Magnetic moments of K2CrSiO5 (Pmmn)

The starting structure is that of Na2TiSiO5 (P4/nmm), with Ti replaced by Cr, and Na replaced by K.

Method
VASP relaxed the atoms and the lattice in PBE+U, with PBE PAW potentials (O, Si, K_sv, Cr_pv), a 520 eV cutoff, Gaussian smearing of 0.05 eV, U = 3.7 eV on Cr d and 4×4×4 k-points along the computed cell's own vectors. r2SCAN was run once at that geometry, with no U, from the same starting spins. Its potential for Cr has the 3p shell in the core. The spins are collinear and spin–orbit coupling is left out, so no moment has an orbital part. An atom's moment is the part within a sphere round it, so the atoms' moments needn't add up to the cell's. In a test, such moments on V to Ni lay typically 0.2 to 0.4 μB from measured ordered moments. In a test, a search of spin orders like the one below ended with antiparallel spins for three in four known antiferromagnets, and with parallel ones for seven in eight ferromagnets.

Computing times, on virtual CPUs of a shared Intel Xeon server
Method | k-points | Work | Runs | Total CPU time
PBE+U (VASP) | 4×4×4 | 1 cell of 18 atoms, relaxed | 16 | 10 h
r2SCAN (VASP) | 4×4×4 | 1 cell of 18 atoms, fixed geometry | 1 | 53 min
A total includes any relaxation, mostly from another method's geometry, and further runs for band edges, spin states, other properties or references, whose cells and meshes can differ.

The PBE+U formation energy is against the pure elements, each relaxed by the same method but with no U on Cr. It includes the fitted corrections of Wang et al. (2021) that the Materials Project uses: −0.687 eV for each O and −1.999 eV for each Cr. In a test on known compounds, such values lay typically 0.05 eV per atom from measured enthalpies, and over 0.18 in one case of ten. It doesn't show whether the crystal is stable against other compounds.

Structure
The crystal is orthorhombic (Pmmn). Its 18-atom cell in JSON:
{"lattice_angstrom": [[6.4167, 0.0, 0.0], [0.0, 6.7144, 0.0], [0.0, 0.0, 5.9503]], "species": ["O", "O", "O", "O", "O", "O", "O", "O", "O", "O", "Si", "Si", "K", "K", "K", "K", "Cr", "Cr"], "fractional": [[0.5001, 0.9983, 0.7697], [0.0001, 0.4983, 0.2274], [0.5001, 0.2937, 0.1458], [0.5001, 0.7029, 0.1458], [0.7867, 0.9983, 0.165], [0.2135, 0.9983, 0.165], [0.2867, 0.4983, 0.8321], [0.0001, 0.7937, 0.8513], [0.7135, 0.4983, 0.8321], [0.0001, 0.2029, 0.8513], [0.0001, 0.9983, 0.0032], [0.5001, 0.4983, 0.9939], [0.2501, 0.2483, 0.4985], [0.2501, 0.7483, 0.4985], [0.7501, 0.2483, 0.4985], [0.7501, 0.7483, 0.4985], [0.5001, 0.9983, 0.056], [0.0001, 0.4983, 0.9411]]}

Spin moments in μB, in the same order of atoms:
PBE+U: −0.10 −0.10 −0.01 −0.01 −0.02 −0.02 −0.02 −0.01 −0.02 −0.01 0.01 0.01 0.00 0.00 0.00 0.00 2.12 2.12
r2SCAN: −0.08 −0.08 0.01 0.01 −0.02 −0.02 −0.02 0.01 −0.02 0.01 0.01 0.01 0.00 0.00 0.00 0.00 2.02 2.02

Results
Property | Method and value
Net spin moment of the 18-atom cell | PBE+U gives 4.00 μB, r2SCAN gives 4.00 μB
Formation energy | PBE+U gives −2.362 eV/atom
Volume | PBE+U gives 14.24 Å³ per atom

In PBE+U the state given has parallel spins, and a gap at the computed k-points. Its spins started with sizes of 4 μB on Cr. The crystal was first relaxed from a start with parallel spins, and one other pattern of signs was then tried at that geometry. The first state was taken further. The other had antiparallel spins that cancel, and lay 28 meV per atom of Cr above it. An order that wasn't tried may lie lower. While the symmetry was kept, the lowest of these states had partly filled d levels and no gap. So it was relaxed again with no symmetry, which lets the d orbitals fill otherwise. That lowered it by 31 meV per atom, and gave the structure and values here. The orders weren't compared again. Any distortions of under 0.02 Å were then averaged out. The crystal started in the space group P4/nmm and ended in Pmmn. That change may belong to this one state at 0 K, and need not be seen in a sample.